Al4P2AsSb (P3m1)

The starting structure is that of AlP (P6_3mc), with 1/4 of the P replaced by As and 1/4 of the P replaced by Sb in one ordered arrangement.

Method
Our DFT code relaxed the cell in HSE06, with our DFT code's soft PAW datasets, plane waves to 420 eV, Gaussian smearing of 0.02 eV. A copy was also relaxed with r2SCAN (our DFT code) and the machine-learned potential MACE-MPA-0.

Computing times, on virtual CPUs of a shared AMD EPYC server
Method | k-points | One run
HSE06 (our DFT code) | 8×8×2 | 82 s on 2 CPUs
HSE06 (VASP) | 8×8×2 | not given
r2SCAN (our DFT code) | 8×8×2 | 33 s on 1 CPU
r2SCAN+rVV10 (our DFT code) | 8×8×2 | 16 s on 1 CPU
MACE-MPA-0 | n/a | under 1 s on 1 CPU
One run is the wall time to compute the 8-atom cell from scratch, at fixed geometry with those k-points, plus any analysis of its bands, orbitals and charges, which differs between methods.

Spin-orbit coupling is left out of the properties listed below, though the crystal holds Sb. The formation energy's elemental references include orthorhombic P.

Structure
The crystal is trigonal (P3m1). Its primitive cell in POSCAR format:
Al4P2AsSb
1.0
2.0084 -3.4787 0
-4.0168 0 0
0 0 -13.2469
Al P As Sb
4 2 1 1
Direct
0.3333 0.6667 0.0193
0.6667 0.3333 0.7366
0.3333 0.6667 0.4887
0.6667 0.3333 0.2535
0.3333 0.6667 0.3088
0.6667 0.3333 0.0735
0.6667 0.3333 0.5509
0.3333 0.6667 0.8188

Stability
At 0 K, PBEsol in our DFT code finds no imaginary vibration at the zone centre.

Properties
Property | Method and value
Band gap (eV) | HSE06 gives 1.05, r2SCAN gives 0.75
Formation energy (eV/atom) | HSE06 gives −0.533, r2SCAN gives −0.534, MACE-MPA-0 gives −0.429
Volume per atom (Å³) | HSE06 gives 23.14, r2SCAN gives 23.18, MACE-MPA-0 gives 23.38
Bulk modulus (GPa) | MACE-MPA-0 gives 78

In HSE06 the gap is indirect; the valence edge is mainly Sb p. PBEsol in our DFT code disagrees on the band gap, giving 0.36 eV. PBEsol+D3(BJ) in the program VASP disagrees on the band gap, giving 0.39 eV.